Relaxed structures: PdSi

Films of PdSi with (001) faces were cut to different thicknesses. Each has the bulk's composition, and bare surfaces. The in-plane lattice was held at the bulk's, and all atoms relaxed.

The (001) surface of PdSi (P4/nmm), 5.0 Å film, relaxed in PBE (Quantum ESPRESSO):
4
Lattice="3.3948 0 0 0 3.3948 0 0 0 16.3487" pbc="T T F"
Pd 0 0 6.634
Si 1.697 1.697 7.252
Si 0 0 9.097
Pd 1.697 1.697 9.715

The (001) surface of PdSi (P4/nmm), 10.1 Å film, relaxed in PBE (Quantum ESPRESSO):
8
Lattice="3.3948 0 0 0 3.3948 0 0 0 21.3788" pbc="T T F"
Pd 0 0 6.602
Si 1.697 1.697 7.296
Si 0 0 8.994
Pd 1.697 1.697 9.833
Pd 0 0 11.546
Si 1.697 1.697 12.385
Si 0 0 14.083
Pd 1.697 1.697 14.776

The (001) surface of PdSi (P4/nmm), 15.1 Å film, relaxed in PBE (Quantum ESPRESSO):
12
Lattice="3.3948 0 0 0 3.3948 0 0 0 26.4089" pbc="T T F"
Pd 0 0 6.578
Si 1.697 1.697 7.268
Si 0 0 8.966
Pd 1.697 1.697 9.823
Pd 0 0 11.526
Si 1.697 1.697 12.4
Si 0 0 14.009
Pd 1.697 1.697 14.882
Pd 0 0 16.586
Si 1.697 1.697 17.442
Si 0 0 19.141
Pd 1.697 1.697 19.831

The (001) surface of PdSi (P4/nmm), 20.1 Å film, relaxed in PBE (Quantum ESPRESSO):
16
Lattice="3.3948 0 0 0 3.3948 0 0 0 31.439" pbc="T T F"
Pd 0 0 6.581
Si 1.697 1.697 7.27
Si 0 0 8.965
Pd 1.697 1.697 9.825
Pd 0 0 11.528
Si 1.697 1.697 12.387
Si 0 0 13.994
Pd 1.697 1.697 14.875
Pd 0 0 16.564
Si 1.697 1.697 17.445
Si 0 0 19.053
Pd 1.697 1.697 19.911
Pd 0 0 21.614
Si 1.697 1.697 22.474
Si 0 0 24.169
Pd 1.697 1.697 24.858
